Relaxed structures: YGaN2

In YGaN2, every Ga atom was replaced by Sc or In. Each began in the structure of YGaN2, and the atoms and the lattice relaxed within its symmetry.

YScN2 (P-4m2), relaxed in LDA (CP2K):
{"group": "P-4m2", "cell": {"a": 3.55, "c": 4.925}, "sites": [["N", "2g", 0, 0.5, 0.2282], ["Sc", "1a", 0, 0, 0], ["Y", "1c", 0.5, 0.5, 0.5]]}

YInN2 (P-4m2), relaxed in PBE (VASP):
{"group": "P-4m2", "cell": {"a": 3.691, "c": 5.057}, "sites": [["In", "1a", 0, 0, 0], ["N", "2g", 0, 0.5, 0.2445], ["Y", "1c", 0.5, 0.5, 0.5]]}

YInN2 (P-4m2), relaxed in LDA (CP2K):
{"group": "P-4m2", "cell": {"a": 3.628, "c": 4.954}, "sites": [["In", "1a", 0, 0, 0], ["N", "2g", 0, 0.5, 0.2436], ["Y", "1c", 0.5, 0.5, 0.5]]}

YScN2 (P-4m2), held on the lattice of YGaN2, relaxed in PBEsol (Quantum ESPRESSO):
{"group": "P-4m2", "cell": {"a": 3.459, "c": 4.831}, "sites": [["N", "2g", 0, 0.5, 0.2269], ["Sc", "1a", 0, 0, 0], ["Y", "1c", 0.5, 0.5, 0.5]]}

YScN2 (P-4m2), held on the lattice of YGaN2, relaxed in LDA (CP2K):
{"group": "P-4m2", "cell": {"a": 3.434, "c": 4.801}, "sites": [["N", "2g", 0, 0.5, 0.2272], ["Sc", "1a", 0, 0, 0], ["Y", "1c", 0.5, 0.5, 0.5]]}
